PtNiCuAl (P4mm)

The starting structure is that of NiAl (Pm-3m), with 1/2 of the Al replaced by Pt and 1/2 of the Ni replaced by Cu in one ordered arrangement.

Method
We optimised the atoms and lattice with plane-wave PBEsol in VASP, keeping the symmetry. For comparison we relaxed it with the machine-learned potential MACE-MPA-0.

Computing times, on virtual CPUs of a shared server
Method | k-points | Work | Runs | Total CPU time
PBEsol (VASP) | 13×13×7 | 5 cells of 4 atoms, relaxed | 45 | 71 min
SCAN (VASP) | 13×13×7 | 5 cells of 4 atoms, fixed geometry | 5 | 63 min
This crystal was computed as one of a series. A total includes any relaxation, mostly from another method's geometry, and further runs for band edges, spin states, other properties or references, whose cells and meshes can differ.

A machine-learned potential finds that this structure, once disturbed, distorts and gains at least 29 meV per atom. The density of states is a broadened average over interpolated bands, and can be 20% or more from the value at the Fermi level itself. The properties listed below are for a state with no moment on Ni. The Fermi velocity is from interpolated bands, which at times puts it 10 to 20% too low.

Properties
Property | Method and value
Formation energy (eV/atom) | PBEsol gives −0.353, MACE-MPA-0 gives −0.348
Volume per atom (Å³) | PBEsol gives 12.52, MACE-MPA-0 gives 13.06
Density of states at E_F (states/eV per atom) | PBEsol gives 0.49
Mean Fermi velocity (10⁵ m/s) | PBEsol gives 4.5

It has no band gap in PBEsol, and the states at the Fermi level are mainly Ni d and Pt d. The force field EAM has no result, as it relaxes the crystal to another structure.

Stability
At 0 K, MACE-MPA-0 finds it unstable against strain.

Structure
The crystal is tetragonal (P4mm). Its primitive cell in extended XYZ format, in Å:
4
Lattice="2.9562 0 0 0 2.9562 0 0 0 5.7303" pbc="T T T"
Al 1.478 1.478 1.494
Ni 0 0 2.712
Cu 0 0 0.093
Pt 1.478 1.478 4.296